Relaxed structures: HfTiSi2

Films of HfTiSi2 with (010) faces were cut to different thicknesses. Each has the bulk's composition, and bare surfaces. Indices refer to the conventional cell of the ordered crystal (Pmc21). The in-plane lattice was held at the bulk's, and all atoms relaxed.

The (010) surface of HfTiSi2 (Pmc21), 5.1 Å film, relaxed in PBEsol (VASP):
8
Lattice="6.6722 0 0 0 3.6909 0 0 0 16.9495" pbc="T T F"
Si 0.226 0.923 6.343
Hf 2.261 2.768 6.723
Si 6.368 2.768 7.75
Ti 4.49 0.923 7.97
Ti 1.154 0.923 8.98
Si 3.032 2.768 9.2
Hf 5.597 2.768 10.226
Si 3.562 0.923 10.606

The (010) surface of HfTiSi2 (Pmc21), 10.2 Å film, relaxed in PBEsol (VASP):
16
Lattice="6.6722 0 0 0 3.6909 0 0 0 22.0551" pbc="T T F"
Si 0.171 0.923 6.398
Hf 2.238 2.768 6.62
Si 6.414 2.768 7.826
Ti 4.464 0.923 7.9
Si 3.033 2.768 9.046
Ti 1.197 0.923 9.101
Hf 5.541 2.768 10.338
Si 3.632 0.923 10.475
Si 0.296 0.923 11.58
Hf 2.205 2.768 11.717
Ti 4.533 0.923 12.954
Si 6.369 2.768 13.009
Ti 1.128 0.923 14.155
Si 3.078 2.768 14.229
Hf 5.574 2.768 15.435
Si 3.507 0.923 15.657

The (010) surface of HfTiSi2 (Pmc21), 15.3 Å film, relaxed in PBEsol (VASP):
24
Lattice="6.6722 0 0 0 3.6909 0 0 0 27.1608" pbc="T T F"
Si 0.166 0.923 6.407
Hf 2.229 2.768 6.612
Si 6.41 2.768 7.837
Ti 4.472 0.923 7.899
Si 3.034 2.768 9.029
Ti 1.196 0.923 9.103
Hf 5.533 2.768 10.358
Si 3.628 0.923 10.461
Si 0.293 0.923 11.589
Hf 2.178 2.768 11.67
Ti 4.51 0.923 12.944
Si 6.383 2.768 13.032
Si 3.046 2.768 14.128
Ti 1.174 0.923 14.217
Hf 5.515 2.768 15.491
Si 3.629 0.923 15.571
Si 0.292 0.923 16.7
Hf 2.197 2.768 16.803
Ti 4.532 0.923 18.058
Si 6.37 2.768 18.131
Ti 1.136 0.923 19.262
Si 3.074 2.768 19.324
Hf 5.565 2.768 20.549
Si 3.503 0.923 20.754
